Crystal record: HfCoPdSi2 (Cmme)

HfCoPdSi2 was modelled from HfCoNiSi2 (Cmme; itself made from HfNi2Si2 by substitution) by replacing Ni by Pd.

We optimised the atoms and lattice with plane-wave r2SCAN in VASP, keeping the symmetry. For comparison we relaxed it with PBEsol (VASP) and the machine-learned potential PET-OMat-S.

Computing times, on virtual CPUs of a shared Intel Xeon server
Method | k-points | One run
r2SCAN (VASP) | 7×7×6 | 3.6 min on 6 CPUs
PBEsol (VASP) | 7×7×6 | 2 min on 2 CPUs
SCAN (VASP) | 7×7×6 | 9.2 min on 2 CPUs
PET-OMat-S | n/a | under 1 s on 1 CPU
One run is the wall time to compute the 10-atom cell from scratch, at fixed geometry with those k-points, plus any analysis of its bands, orbitals and charges, which differs between methods.

The properties listed below are for a state with no moment on Co. The density of states is a broadened average over interpolated bands, and can be 20% or more from the value at the Fermi level itself.

{"space_group": "Cmme (No. 67)", "abc_angstrom": [5.373, 9.908, 5.371], "angles": [90, 90, 90], "sites": [["Si", "8m", 0, 0.135, 0.7274], ["Co", "4b", 0.25, 0, 0.5], ["Pd", "4a", 0.25, 0, 0], ["Hf", "4g", 0, 0.25, 0.2523]]}

At 0 K, PET-OMat-S finds no imaginary vibration in a supercell of 80 atoms.

Method | Formation energy (eV/atom) | Volume per atom (Å³) | Bulk modulus (GPa) | Density of states at E_F (states/eV per atom)
r2SCAN | −0.677 | 14.30 | n/a | 0.53
PBEsol | −0.781 | 14.15 | n/a | 0.58
PET-OMat-S | −0.703 | 14.58 | 170 | n/a

It has no band gap in r2SCAN.